Relaxed structures: Zr3TaWC5

One point defect at a time was put into Zr3TaWC5: Zr vacancy (site 2 of 3); Ta-on-Zr antisite (site 3 of 3). The perfect cell has 30 atoms. Its lattice was held, and the atoms relaxed.

Zr3TaWC5 (Cm), relaxed in r2SCAN:
{"group": "Cm", "cell": {"a": 5.62, "b": 3.245, "c": 13.324, "beta": 98.08}, "sites": [["C", "2a", 0.0014, 0, 0.0041], ["C", "2a", 0.0979, 0.5, 0.7936], ["C", "2a", 0.1948, 0, 0.5844], ["C", "2a", 0.3012, 0.5, 0.4037], ["C", "2a", 0.4048, 0, 0.2143], ["Ta", "2a", 0.1033, 0, 0.3099], ["W", "2a", 0.4979, 0, 0.4935], ["Zr", "2a", 0.202, 0.5, 0.1061], ["Zr", "2a", 0.2997, 0, 0.8991], ["Zr", "2a", 0.3971, 0.5, 0.6914]]}

Zr3TaWC5 (Cm), relaxed in PBEsol:
{"group": "Cm", "cell": {"a": 5.577, "b": 3.22, "c": 13.242, "beta": 98.07}, "sites": [["C", "2a", 0.0013, 0, 0.0038], ["C", "2a", 0.098, 0.5, 0.7939], ["C", "2a", 0.1949, 0, 0.5848], ["C", "2a", 0.3013, 0.5, 0.4039], ["C", "2a", 0.4046, 0, 0.2137], ["Ta", "2a", 0.103, 0, 0.3092], ["W", "2a", 0.4981, 0, 0.494], ["Zr", "2a", 0.202, 0.5, 0.106], ["Zr", "2a", 0.2997, 0, 0.8991], ["Zr", "2a", 0.3972, 0.5, 0.6915]]}

A neutral Zr vacancy (site 2 of 3) in Zr3TaWC5 (Cm), 30-atom cell, relaxed in r2SCAN:
29
Lattice="4.8674 -2.8102 0 -4.8674 -2.8102 0 0 1.8735 -13.1921" pbc="T T T"
Zr -1.621 -2.811 -11.854
Zr 1.621 -2.811 -11.854
C 0 -1.986 -10.413
C -3.148 -1.818 -10.412
C 3.148 -1.818 -10.412
Zr 0 -3.777 -9.191
Zr -1.599 -0.923 -9.181
Zr 1.599 -0.923 -9.181
C -1.618 -2.809 -7.678
C 1.618 -2.809 -7.678
C 0 -0.002 -7.737
W -3.293 -1.887 -6.514
W 0 -1.861 -6.522
W 3.293 -1.887 -6.514
C 0 -3.75 -5.32
C -1.615 -0.934 -5.332
C 1.615 -0.934 -5.332
Ta -1.629 -2.812 -4.086
Ta 1.629 -2.812 -4.086
Ta 0 0.016 -4.027
C -3.251 -1.876 -2.856
C 3.251 -1.876 -2.856
C 0 -1.863 -2.842
Zr 0 -3.713 -1.325
Zr -1.595 -0.956 -1.327
Zr 1.595 -0.956 -1.327
C 0 -5.507 -0.121
C -1.719 -2.866 -0.128
C 1.719 -2.866 -0.128

A neutral Zr vacancy (site 2 of 3) in Zr3TaWC5 (Cm), 30-atom cell, relaxed in PBEsol:
29
Lattice="4.8302 -2.7887 0 -4.8302 -2.7887 0 0 1.8591 -13.1108" pbc="T T T"
Zr -1.609 -2.789 -11.786
Zr 1.609 -2.789 -11.786
C 0 -1.956 -10.358
C -3.136 -1.811 -10.356
C 3.136 -1.811 -10.356
Zr 0 -3.745 -9.118
Zr -1.587 -0.915 -9.116
Zr 1.587 -0.915 -9.116
C 0 -0.004 -7.684
C -1.608 -2.787 -7.649
C 1.608 -2.787 -7.649
W -3.239 -1.866 -6.477
W 0 -1.851 -6.488
W 3.239 -1.866 -6.477
C 0 -3.718 -5.296
C -1.604 -0.929 -5.3
C 1.604 -0.929 -5.3
Ta -1.617 -2.791 -4.049
Ta 1.617 -2.791 -4.049
Ta 0 0.01 -4.02
C -3.223 -1.861 -2.818
C 0 -1.855 -2.804
C 3.223 -1.861 -2.818
Zr 0 -3.688 -1.336
Zr -1.585 -0.946 -1.337
Zr 1.585 -0.946 -1.337
C 0 -5.478 -0.107
C -1.696 -2.838 -0.11
C 1.696 -2.838 -0.11

A neutral Ta-on-Zr antisite (site 3 of 3) in Zr3TaWC5 (Cm), 30-atom cell, relaxed in r2SCAN:
30
Lattice="4.8674 -2.8102 0 -4.8674 -2.8102 0 0 1.8735 -13.1921" pbc="T T T"
Zr -1.618 -2.813 -11.879
Zr 1.622 -2.805 -11.879
Zr -0.004 -0.003 -11.879
C -3.245 -1.874 -10.486
C 0 -1.873 -10.485
C 3.245 -1.873 -10.485
Zr 0.002 -3.748 -9.13
Zr -1.624 -0.938 -9.13
Zr 1.622 -0.935 -9.129
C -1.621 -2.811 -7.706
C 1.622 -2.81 -7.707
C -0.001 -0.001 -7.706
W -3.245 -1.868 -6.497
W -0.002 -1.875 -6.498
W 3.247 -1.875 -6.498
C 0 -3.747 -5.308
C -1.622 -0.937 -5.308
C 1.622 -0.936 -5.301
Ta -1.627 -2.813 -4.074
Ta 1.622 -2.805 -4.073
Ta 0.005 -0.003 -4.074
C -3.245 -1.91 -2.789
C 0.032 -1.855 -2.789
C 3.213 -1.855 -2.789
Zr 0 -3.747 -1.419
Zr -1.622 -0.936 -1.419
Ta 1.622 -0.936 -1.356
C -1.668 -2.837 -0.101
C 1.622 -2.757 -0.1
C 0.046 -0.026 -0.101

A neutral Ta-on-Zr antisite (site 3 of 3) in Zr3TaWC5 (Cm), 30-atom cell, relaxed in PBEsol:
30
Lattice="4.8302 -2.7887 0 -4.8302 -2.7887 0 0 1.8591 -13.1108" pbc="T T T"
Zr -1.606 -2.791 -11.807
Zr 1.61 -2.784 -11.807
Zr -0.005 -0.003 -11.807
C -3.22 -1.859 -10.425
C 0 -1.859 -10.423
C 3.22 -1.859 -10.423
Zr 0.002 -3.72 -9.075
Zr -1.612 -0.931 -9.075
Zr 1.61 -0.928 -9.076
C -1.609 -2.789 -7.664
C 1.61 -2.788 -7.665
C -0.001 -0.001 -7.664
W -3.22 -1.859 -6.465
W 0.003 -1.859 -6.466
W 3.217 -1.859 -6.466
C 0 -3.718 -5.282
C -1.61 -0.93 -5.282
C 1.61 -0.929 -5.27
Ta -1.61 -2.789 -4.038
Ta 1.61 -2.789 -4.037
Ta -0.001 0 -4.038
C -3.22 -1.894 -2.764
C 0.03 -1.842 -2.764
C 3.19 -1.842 -2.764
Zr 0 -3.718 -1.406
Zr -1.61 -0.929 -1.406
Ta 1.61 -0.929 -1.36
C -1.651 -2.812 -0.093
C 1.61 -2.742 -0.093
C 0.041 -0.023 -0.093
